Relaxed structures: RuZrMo4N6

A uniaxial stress strained RuZrMo4N6 along [1-100]. Positive strain is tensile. The atoms and the rest of the lattice relaxed, so that the only stress is the imposed one.

RuZrMo4N6 (P3m1), -2% uniaxial strain along [1-100], relaxed in PBE (Quantum ESPRESSO):
{"group": "Cm", "cell": {"a": 4.934, "b": 2.928, "c": 17.113, "beta": 90.01}, "sites": [["Mo", "2a", 0.0003, 0, 0.0056], ["Mo", "2a", 0.0004, 0, 0.66], ["Mo", "2a", 0.4998, 0.5, 0.3369], ["Mo", "2a", 0.5, 0.5, 0.1714], ["N", "2a", 0.1622, 0.5, 0.413], ["N", "2a", 0.1634, 0.5, 0.0892], ["N", "2a", 0.1639, 0.5, 0.7388], ["N", "2a", 0.3365, 0, 0.2524], ["N", "2a", 0.3366, 0, 0.9253], ["N", "2a", 0.3374, 0, 0.5737], ["Ru", "2a", 0.4991, 0.5, 0.5009], ["Zr", "2a", 0.0004, 0, 0.8327]]}

RuZrMo4N6 (P3m1), -1% uniaxial strain along [1-100], relaxed in PBE (Quantum ESPRESSO):
{"group": "Cm", "cell": {"a": 4.984, "b": 2.916, "c": 17.081, "beta": 90.01}, "sites": [["Mo", "2a", 0, 0, 0.8285], ["Mo", "2a", 0.0001, 0, 0.6629], ["Mo", "2a", 0.4997, 0.5, 0.3401], ["Mo", "2a", 0.4999, 0.5, 0.9943], ["N", "2a", 0.1647, 0.5, 0.4265], ["N", "2a", 0.1651, 0.5, 0.0747], ["N", "2a", 0.1651, 0.5, 0.7476], ["N", "2a", 0.3346, 0, 0.2613], ["N", "2a", 0.3349, 0, 0.9108], ["N", "2a", 0.3355, 0, 0.587], ["Ru", "2a", 0.0005, 0, 0.4989], ["Zr", "2a", 0.4998, 0.5, 0.1672]]}

RuZrMo4N6 (P3m1), +1% uniaxial strain along [1-100], relaxed in PBE (Quantum ESPRESSO):
{"group": "Cm", "cell": {"a": 5.085, "b": 2.897, "c": 17.01, "beta": 90.01}, "sites": [["Mo", "2a", 0, 0, 0.8284], ["Mo", "2a", 0.0001, 0, 0.6625], ["Mo", "2a", 0.4997, 0.5, 0.3404], ["Mo", "2a", 0.4999, 0.5, 0.9942], ["N", "2a", 0.1679, 0.5, 0.2614], ["N", "2a", 0.1682, 0.5, 0.9109], ["N", "2a", 0.1688, 0.5, 0.587], ["N", "2a", 0.3314, 0, 0.427], ["N", "2a", 0.3318, 0, 0.0748], ["N", "2a", 0.3319, 0, 0.7475], ["Ru", "2a", 0.0005, 0, 0.4986], ["Zr", "2a", 0.4998, 0.5, 0.1672]]}

RuZrMo4N6 (P3m1), +2% uniaxial strain along [1-100], relaxed in PBE (Quantum ESPRESSO):
{"group": "Cm", "cell": {"a": 5.135, "b": 2.887, "c": 16.974, "beta": 90.02}, "sites": [["Mo", "2a", 0.0001, 0, 0.8283], ["Mo", "2a", 0.4995, 0.5, 0.3406], ["Mo", "2a", 0.4997, 0.5, 0.9941], ["Mo", "2a", 0.5, 0.5, 0.6623], ["N", "2a", 0.1691, 0.5, 0.2615], ["N", "2a", 0.1697, 0.5, 0.9109], ["N", "2a", 0.1708, 0.5, 0.587], ["N", "2a", 0.3295, 0, 0.4274], ["N", "2a", 0.3302, 0, 0.0748], ["N", "2a", 0.3304, 0, 0.7474], ["Ru", "2a", 0.0012, 0, 0.4984], ["Zr", "2a", 0.4997, 0.5, 0.1672]]}

RuZrMo4N6 (P3m1), +2% uniaxial strain along [1-100], other dimensions held, relaxed in PBE (Quantum ESPRESSO):
{"group": "Cm", "cell": {"a": 5.135, "b": 2.907, "c": 17.045, "beta": 90.0}, "sites": [["Mo", "2a", 0, 0, 0.6623], ["Mo", "2a", 0.0001, 0, 0.8283], ["Mo", "2a", 0.4995, 0.5, 0.3403], ["Mo", "2a", 0.4998, 0.5, 0.994], ["N", "2a", 0.1684, 0.5, 0.2615], ["N", "2a", 0.1688, 0.5, 0.9109], ["N", "2a", 0.1697, 0.5, 0.5878], ["N", "2a", 0.3305, 0, 0.4278], ["N", "2a", 0.3311, 0, 0.0746], ["N", "2a", 0.3313, 0, 0.7478], ["Ru", "2a", 0.0009, 0, 0.4978], ["Zr", "2a", 0.4998, 0.5, 0.167]]}
